Monoclinic Al2Ir from first principles

Al2Ir was modelled from Al2Cu (C2/m; itself made from Al by substitution) by replacing Cu by Ir.

Our DFT code relaxed the cell in r2SCAN, with our DFT code's soft PAW datasets, plane waves to 500 eV, Gaussian smearing of 0.1 eV. A copy was also relaxed with PBEsol (our DFT code).

Computing times, on virtual CPUs of a shared Intel Xeon server
Method | k-points | One run
r2SCAN (our DFT code) | 14×14×5 | 2.3 min on 1 CPU
PBEsol (our DFT code) | 14×14×5 | 2.1 min on 1 CPU
OFR2 (VASP) | 14×14×5 | not given
r2SCAN+SOC (our DFT code) | 14×14×5 | 2.8 min on 2 CPUs
HSE06 (our DFT code) | 11×11×4 | 1.9 min on 4 CPUs
One run is the wall time to compute the 6-atom cell from scratch, at fixed geometry with those k-points, plus any analysis of its bands, orbitals and charges, which differs between methods.

The plasma energy is the unscreened one, from the bands' slopes on the Fermi surface, which was sampled on a fine grid of its own, and not on the k-mesh. It is not the plasmon's energy, which is shifted by transitions between bands. Among metals that have been measured, Drude fits to optical data mostly come within 10% of such values for simple and noble metals. They are up to about 40% lower for transition metals and their compounds, and lower still for strongly correlated ones. The mean over directions is a root mean square. Spin-orbit coupling can matter with Ir: in tests on metals with 5d elements, it lowered the plasma energy by 5% typically and 17% at most. The resistivity is only the part that phonons cause in a perfect, ordered crystal, by the Boltzmann equation with harmonic phonons and no thermal expansion. In tests, half of 74 compounds measured 1.1 to 2 times r2SCAN's value, or 1.2 to 2.1 times PBEsol's, in part from their defects. A quarter measured more, carbides often several times as much, and a few about a third less than was computed. Spin-orbit coupling is left out, and can matter with Ir: in tests with Ta, W, Re, Ir and Pt, leaving it out put the resistivity 4 to 36% low. The mean over directions is the inverse of the mean conductivity, and is near a polycrystal's value.

data_Al2Ir
_symmetry_space_group_name_H-M 'C2/m'
_symmetry_Int_Tables_number 12
_cell_length_a 8.786
_cell_length_b 2.858
_cell_length_c 7.5
_cell_angle_alpha 90
_cell_angle_beta 112.6
_cell_angle_gamma 90
loop_
_atom_site_label
_atom_site_fract_x
_atom_site_fract_y
_atom_site_fract_z
Al1 0 0 0
Al2 0.6798 0 0.316
Al3 0 0 0.5
Ir1 0.3649 0 0.1912

At 0 K, r2SCAN finds no imaginary vibration in a supercell of 300 atoms.

Property | r2SCAN | PBEsol
Formation energy (eV/atom) | −0.599 | −0.529
Volume per atom (Å³) | 14.49 | 14.41
Resistivity from phonons at 300 K (mean over directions), in μΩ cm | 28.1 | 30.3
Drude plasma energy (mean over directions), in eV | 4.88 | 4.72

It has no band gap in r2SCAN, and the states at the Fermi level are mainly Al p and Ir d. It has none in HSE06 either.